Tetragonal Ru8CuAl7 from first principles

The starting structure is that of RuAl (Pm-3m), with 1/8 of the Al replaced by Cu in one ordered arrangement.

Method
Structure relaxed by r2SCAN in the program VASP. Relaxed separately: PBEsol (VASP) and the machine-learned potential PET-OMat-S.

Computing times, on virtual CPUs of a shared Intel Xeon server
Method | k-points | One run
r2SCAN (VASP) | 6×6×6 | not given
r2SCAN (GPAW) | 6×6×6 | 7.9 min on 8 CPUs
PBEsol (VASP) | 6×6×6 | not given
PET-OMat-S | n/a | under 1 s on 1 CPU
One run is the wall time to compute the 16-atom cell from scratch, at fixed geometry with those k-points, plus any analysis of its bands, orbitals and charges, which differs between methods.

The density of states is a broadened average over interpolated bands, and can be 20% or more from the value at the Fermi level itself. The k-mesh alone can make changes of about 3% in the density of states, so its trend here is hardly resolved.

Structure
Tetragonal, I4/mmm (No. 139), with a = 8.425 Å, c = 5.946 Å
Al 4c (0, 1/2, 0), 8h (0.252, 0.252, 0), 2b (0, 0, 1/2)
Cu 2a (0, 0, 0)
Ru 16n (0, 0.249, 0.247)

Properties
Method | Formation energy (eV/atom) | Volume per atom (Å³) | Bulk modulus (GPa) | Density of states within 0.4 eV of E_F (states/eV per atom)
r2SCAN | −0.575 | 13.19 | n/a | 0.79
PBEsol | −0.493 | 13.09 | n/a | 0.83
PET-OMat-S | −0.493 | 13.47 | 197 | n/a

It has no band gap in r2SCAN, and the states at the Fermi level are mainly Ru d.

Stability
At 0 K, PET-OMat-S finds no imaginary vibration at the zone centre.